Monoclinic La2TaNbN4O2 from first principles

La2TaNbN4O2 was built from YNbN2O (Pmc21) by replacing 50% of the Nb by Ta in an ordered pattern, then replacing Y by La.

HSE06: hybrid DFT (our DFT code), gave the structure
r2SCAN: meta-GGA DFT (our DFT code), relaxed for itself
MACE-MPA-0: machine-learned potential, relaxed for itself
LAK: meta-GGA DFT (VASP), at the HSE06 geometry

Computing times, on virtual CPUs of a shared AMD EPYC server
Method | k-points | One run
HSE06 (our DFT code) | 7×4×5 | 1.8 min on 2 CPUs
r2SCAN (our DFT code) | 7×4×5 | 63 s on 1 CPU
LAK (VASP) | 7×4×5 | not given
B3LYP (our DFT code) | 4×3×3 | 55 s on 1 CPU
MACE-MPA-0 | n/a | under 1 s on 1 CPU
One run is the wall time to compute the 10-atom cell from scratch, at fixed geometry with those k-points, plus any analysis of its bands, orbitals and charges, which differs between methods.

An atom moved by 0.8 Å as the cell relaxed, so its bonds may not be those that it was built with.

The crystal is monoclinic (Pm). Its primitive cell in POSCAR format:
La2TaNbN4O2
1.0
4.0635 0 0
0 5.672 -0.028
0 -0.0279 5.7653
N O La Ta Nb
4 2 2 1 1
Direct
0 0.2236 0.5411
0 0.7841 0.0449
0.5 0.4609 0.8476
0.5 0.5433 0.3486
0.5 0.0629 0.2375
0.5 0.9437 0.7341
0 0.244 0.0988
0 0.7447 0.6056
0.5 0.2549 0.5813
0.5 0.7379 0.0876

La has 4 N at 2.54 to 2.79 and 2 O at 2.42 to 2.44 Å; Ta has 4 N at 1.92 to 2.13 and 2 O at 1.98 to 2.25 Å; Nb has 4 N at 1.87 to 2.08 and 1 O at 2.03 Å.

At 0 K, PBEsol in our DFT code finds no imaginary vibration at the zone centre.

Property | HSE06 | r2SCAN | MACE-MPA-0 | LAK
Band gap (eV) | 2.06 | 1.43 | n/a | 1.69
Formation energy (eV/atom) | −2.024 | −2.182 | −2.007 | n/a
Volume per atom (Å³) | 13.29 | 13.41 | 13.65 | n/a
Bulk modulus (GPa) | n/a | n/a | 154 | n/a
Harmonic-mean electron mass (m_e) | 0.753 | 0.804 | n/a | 0.917
Shear modulus (GPa) | n/a | n/a | 85 | n/a

In HSE06 the gap is indirect.